Crystal record: RhAg3Pd2 (P4/mmm)

RhAg3Pd2 was built from RhPt3Pd2 (P4/mmm) by replacing Pt by Ag.

Structure relaxed by r2SCAN in the program VASP. Relaxed separately: PBEsol (VASP), the machine-learned potential MACE-MPA-0 and r2SCAN-L (VASP).

Computing times, on virtual CPUs of a shared Intel Xeon server
Method | k-points | One run
r2SCAN (VASP) | 14×14×3 | not given
r2SCAN (GPAW) | 14×14×3 | 4.1 min on 8 CPUs
PBEsol (VASP) | 14×14×3 | not given
r2SCAN-L (VASP) | 14×14×3 | not given
TPSS (VASP) | 14×14×3 | not given
MACE-MPA-0 | n/a | under 1 s on 1 CPU
PBEsol+DMFT (w2dynamics) | 14×14×4 | not given
One run is the wall time to compute the 6-atom cell from scratch, at fixed geometry with those k-points, plus any analysis of its bands, orbitals and charges, which differs between methods. DMFT's k-points and times are for primitive cells, which can have fewer atoms, and one run covers its bands and all the iterations of its loop.

r2SCAN tends to overstate a metal's moments. r2SCAN-L is an orbital-free form of r2SCAN, which takes the density's Laplacian in place of the kinetic energy density. The density of states is a broadened average over interpolated bands, and can be 20% or more from the value at the Fermi level itself. Bulk RhAg3Pd2 was computed with parallel spins. At its relaxed geometry under PBEsol, the lower of two antiparallel starts ends within 15 meV per magnetic atom, so the true order is left open. That test may not hold for r2SCAN, which finds much larger moments.

The crystal is tetragonal, P4/mmm (No. 123), with a = 2.769 Å, c = 12.451 Å. Its sites are Rh 1a (0, 0, 0); Pd 2g (0, 0, 0.3337); Ag 1d (1/2, 1/2, 1/2), 2h (1/2, 1/2, 0.1671).

Property | r2SCAN | PBEsol | MACE-MPA-0 | r2SCAN-L
Formation energy (eV/atom) | 0.078 | 0.109 | 0.095 | 0.074
Spin moment per atom (μB) | 0.17 | 0.12 | n/a | 0.14
Volume per atom (Å³) | 15.91 | 15.34 | 16.43 | 16.20
Bulk modulus (GPa) | n/a | n/a | 113 | n/a
Density of states at E_F (states/eV per atom) | 0.66 | 0.85 | n/a | 0.75

It has no band gap in r2SCAN, and the states at the Fermi level are mainly Rh d and Pd d. Dynamical mean-field theory (PBEsol+DMFT in w2dynamics; U = 5.1 eV and J = 0.7 eV on Pd d; U = 4.5 eV and J = 0.67 eV on Rh d) describes the paramagnet at 600 K. Such results depend on U and J. The paramagnet is a Fermi liquid. It has a mass enhancement of 1.4 and no large unscreened d moment.

At 0 K, MACE-MPA-0 finds no imaginary vibration in a supercell of 24 atoms. In r2SCAN it is unstable against its elements.